Relaxed structures: MnCo2Sn

The amount of Ge in MnCo2Sn was varied, by putting it in place of one Co atom in cells of 32, 16 and 8 atoms. In each cell the atoms and the lattice relaxed.

MnCo2Sn (Fm-3m), spin-polarized, relaxed in AM05 (VASP):
{"group": "Fm-3m", "cell": {"a": 5.893}, "sites": [["Co", "8c", 0.25, 0.25, 0.25], ["Mn", "4a", 0, 0, 0], ["Sn", "4b", 0, 0, 0.5]]}

MnCo2Sn (Fm-3m), spin-polarized, relaxed in HISS (our DFT code) (doubtful):
{"group": "Fm-3m", "cell": {"a": 6.306}, "sites": [["Co", "8c", 0.25, 0.25, 0.25], ["Mn", "4a", 0, 0, 0], ["Sn", "4b", 0, 0, 0.5]]}

MnCo2Sn (Fm-3m), spin-polarized, relaxed in vdW-DF2 (SIESTA):
{"group": "Fm-3m", "cell": {"a": 6.17}, "sites": [["Co", "8c", 0.25, 0.25, 0.25], ["Mn", "4a", 0, 0, 0], ["Sn", "4b", 0, 0, 0.5]]}

Ge substituting for Co in MnCo2Sn (Fm-3m), 6.25% Ge, spin-polarized, relaxed in PBEsol (our DFT code):
{"group": "F-43m", "cell": {"a": 11.888}, "sites": [["Co", "4b", 0, 0, 0.5], ["Co", "4c", 0.25, 0.25, 0.25], ["Co", "4d", 0.25, 0.25, 0.75], ["Co", "24f", 0, 0, 0.2477], ["Co", "24g", 0.0013, 0.25, 0.25], ["Ge", "4a", 0, 0, 0], ["Mn", "16e", 0.1233, 0.1233, 0.6233], ["Mn", "16e", 0.1258, 0.1258, 0.1258], ["Sn", "16e", 0.1247, 0.1247, 0.3753], ["Sn", "16e", 0.131, 0.131, 0.869]]}

Ge substituting for Co in MnCo2Sn (Fm-3m), 6.25% Ge, spin-polarized, relaxed in r2SCAN (our DFT code):
{"group": "F-43m", "cell": {"a": 12.043}, "sites": [["Co", "4b", 0, 0, 0.5], ["Co", "4c", 0.25, 0.25, 0.25], ["Co", "4d", 0.25, 0.25, 0.75], ["Co", "24f", 0, 0, 0.2464], ["Co", "24g", 0.001, 0.25, 0.25], ["Ge", "4a", 0, 0, 0], ["Mn", "16e", 0.1233, 0.1233, 0.6233], ["Mn", "16e", 0.1295, 0.1295, 0.1295], ["Sn", "16e", 0.1241, 0.1241, 0.3759], ["Sn", "16e", 0.1323, 0.1323, 0.8677]]}

Ge substituting for Co in MnCo2Sn (Fm-3m), 12.5% Ge, spin-polarized, relaxed in PBEsol (our DFT code):
{"group": "P-43m", "cell": {"a": 5.986}, "sites": [["Co", "1a", 0, 0, 0], ["Co", "3c", 0, 0.5, 0.5], ["Co", "3d", 0, 0, 0.5], ["Ge", "1b", 0.5, 0.5, 0.5], ["Mn", "4e", 0.2513, 0.2513, 0.2513], ["Sn", "4e", 0.2391, 0.2391, 0.7609]]}

Ge substituting for Co in MnCo2Sn (Fm-3m), 12.5% Ge, spin-polarized, relaxed in r2SCAN (our DFT code):
{"group": "P-43m", "cell": {"a": 6.064}, "sites": [["Co", "1a", 0, 0, 0], ["Co", "3c", 0, 0.5, 0.5], ["Co", "3d", 0, 0, 0.5], ["Ge", "1b", 0.5, 0.5, 0.5], ["Mn", "4e", 0.248, 0.248, 0.248], ["Sn", "4e", 0.2379, 0.2379, 0.7621]]}

Ge substituting for Co in MnCo2Sn (Fm-3m), 25% Ge, spin-polarized, relaxed in PBEsol (our DFT code) (doubtful: the cells may differ in a second way, such as a distortion that only some of them made, so their differences needn't come from the stated change):
8
Lattice="0 -2.7181 -2.7181 0 -2.7181 2.7181 -7.493 0 0" pbc="T T T"
Ge -5.62 -1.359 -1.359
Co -1.873 -1.359 -1.359
Mn -3.691 -2.718 0
Sn -0.228 -2.718 0
Sn -3.518 0 0
Mn -0.055 0 0
Co -5.62 -1.359 1.359
Co -1.873 -1.359 1.359

Ge substituting for Co in MnCo2Sn (Fm-3m), 25% Ge, spin-polarized, relaxed in AM05 (VASP) (doubtful: the cells may differ in a second way, such as a distortion that only some of them made, so their differences needn't come from the stated change):
8
Lattice="0 -2.7134 -2.7134 0 -2.7134 2.7134 -7.4841 0 0" pbc="T T T"
Ge -5.613 -1.357 -1.357
Co -1.871 -1.357 -1.357
Mn -3.687 -2.713 0
Sn -0.224 -2.713 0
Sn -3.518 0 0
Mn -0.055 0 0
Co -5.613 -1.357 1.357
Co -1.871 -1.357 1.357

Ge substituting for Co in MnCo2Sn (Fm-3m), 25% Ge, spin-polarized, relaxed in vdW-DF2 (SIESTA) (doubtful: the cells may differ in a second way, such as a distortion that only some of them made, so their differences needn't come from the stated change):
8
Lattice="0 -2.9275 -2.9275 0 -2.9275 2.9275 -7.7642 0 0" pbc="T T T"
Ge -5.823 -1.464 -1.464
Co -1.941 -1.464 -1.464
Mn -3.74 -2.927 0
Sn -0.296 -2.927 0
Sn -3.586 0 0
Mn -0.142 0 0
Co -5.823 -1.464 1.464
Co -1.941 -1.464 1.464
